Relaxed structures: Ir3Ni

One point defect at a time was put into Ir3Ni: Ir vacancy (next to 12 Ir); Ni-on-Ir antisite (next to 12 Ir); Ni-on-Ir antisite (next to 9 Ir and 3 Ni). The perfect cell has 36 atoms. Its lattice was held, and the atoms relaxed.

A neutral Ir vacancy (next to 12 Ir) in Ir3Ni (P-6m2), 36-atom cell, relaxed in r2SCAN:
{"group": "P-6m2", "cell": {"a": 8.115, "c": 8.492}, "sites": [["Ir", "1d", "1/3", "2/3", 0.5], ["Ir", "1f", "2/3", "1/3", 0.5], ["Ir", "6m", 0.3284, 0.0012, 0.5], ["Ir", "6n", 0.1081, 0.2161, 0.2458], ["Ir", "6n", 0.1118, 0.5559, 0.2417], ["Ir", "6n", 0.4419, 0.2209, 0.2417], ["Ni", "1a", 0, 0, 0], ["Ni", "1c", "1/3", "2/3", 0], ["Ni", "1e", "2/3", "1/3", 0], ["Ni", "6l", 0.0018, 0.3328, 0]]}

A neutral Ir vacancy (next to 12 Ir) in Ir3Ni (P-6m2), 36-atom cell, relaxed in PBEsol:
{"group": "P-6m2", "cell": {"a": 8.078, "c": 8.483}, "sites": [["Ir", "1d", "1/3", "2/3", 0.5], ["Ir", "1f", "2/3", "1/3", 0.5], ["Ir", "6m", 0.3293, 0.0011, 0.5], ["Ir", "6n", 0.1083, 0.2167, 0.2463], ["Ir", "6n", 0.1116, 0.5558, 0.2418], ["Ir", "6n", 0.4419, 0.221, 0.2421], ["Ni", "1a", 0, 0, 0], ["Ni", "1c", "1/3", "2/3", 0], ["Ni", "1e", "2/3", "1/3", 0], ["Ni", "6l", 0.0013, 0.3318, 0]]}

A neutral Ni-on-Ir antisite (next to 12 Ir) in Ir3Ni (P-6m2), 36-atom cell, relaxed in r2SCAN:
{"group": "P-6m2", "cell": {"a": 8.115, "c": 8.492}, "sites": [["Ir", "1d", "1/3", "2/3", 0.5], ["Ir", "1f", "2/3", "1/3", 0.5], ["Ir", "6m", 0.3317, 0.0009, 0.5], ["Ir", "6n", 0.1098, 0.2196, 0.2412], ["Ir", "6n", 0.1111, 0.5556, 0.2406], ["Ir", "6n", 0.443, 0.2215, 0.2406], ["Ni", "1a", 0, 0, 0], ["Ni", "1b", 0, 0, 0.5], ["Ni", "1c", "1/3", "2/3", 0], ["Ni", "1e", "2/3", "1/3", 0], ["Ni", "6l", 0.0009, 0.3335, 0]]}

A neutral Ni-on-Ir antisite (next to 12 Ir) in Ir3Ni (P-6m2), 36-atom cell, relaxed in PBEsol:
{"group": "P-6m2", "cell": {"a": 8.078, "c": 8.483}, "sites": [["Ir", "1d", "1/3", "2/3", 0.5], ["Ir", "1f", "2/3", "1/3", 0.5], ["Ir", "6m", 0.3321, 0.0008, 0.5], ["Ir", "6n", 0.1099, 0.2199, 0.2419], ["Ir", "6n", 0.111, 0.5555, 0.2409], ["Ir", "6n", 0.443, 0.2215, 0.2411], ["Ni", "1a", 0, 0, 0], ["Ni", "1b", 0, 0, 0.5], ["Ni", "1c", "1/3", "2/3", 0], ["Ni", "1e", "2/3", "1/3", 0], ["Ni", "6l", 0.0006, 0.3329, 0]]}

A neutral Ni-on-Ir antisite (next to 9 Ir and 3 Ni) in Ir3Ni (P-6m2), 36-atom cell, relaxed in r2SCAN:
{"group": "P3m1", "cell": {"a": 8.115, "c": 8.492}, "sites": [["Ir", "1a", 0, 0, 0.7587], ["Ir", "1b", "1/3", "2/3", 0.2392], ["Ir", "1b", "1/3", "2/3", 0.7597], ["Ir", "1c", "2/3", "1/3", 0.2403], ["Ir", "1c", "2/3", "1/3", 0.76], ["Ir", "3d", 0.2207, 0.1103, 0.4991], ["Ir", "3d", 0.2217, 0.4434, 0.4989], ["Ir", "3d", 0.5556, 0.1112, 0.5], ["Ir", "6e", 0.0002, 0.3333, 0.7603], ["Ir", "6e", 0.0003, 0.332, 0.2395], ["Ni", "1a", 0, 0, 0.2438], ["Ni", "3d", 0.218, 0.109, 0.0009], ["Ni", "3d", 0.2218, 0.4436, 0.0008], ["Ni", "3d", 0.5557, 0.1115, 0.0001]]}

A neutral Ni-on-Ir antisite (next to 9 Ir and 3 Ni) in Ir3Ni (P-6m2), 36-atom cell, relaxed in PBEsol:
{"group": "P3m1", "cell": {"a": 8.078, "c": 8.483}, "sites": [["Ir", "1a", 0, 0, 0.7584], ["Ir", "1b", "1/3", "2/3", 0.2396], ["Ir", "1b", "1/3", "2/3", 0.7592], ["Ir", "1c", "2/3", "1/3", 0.2407], ["Ir", "1c", "2/3", "1/3", 0.7596], ["Ir", "3d", 0.2207, 0.1104, 0.499], ["Ir", "3d", 0.2217, 0.4435, 0.499], ["Ir", "3d", 0.5556, 0.1112, 0.5001], ["Ir", "6e", 0.0001, 0.3332, 0.7597], ["Ir", "6e", 0.0003, 0.3322, 0.2401], ["Ni", "1a", 0, 0, 0.2441], ["Ni", "3d", 0.2185, 0.1093, 0.0013], ["Ni", "3d", 0.2217, 0.4434, 0.0006], ["Ni", "3d", 0.5558, 0.1115, 0.0001]]}
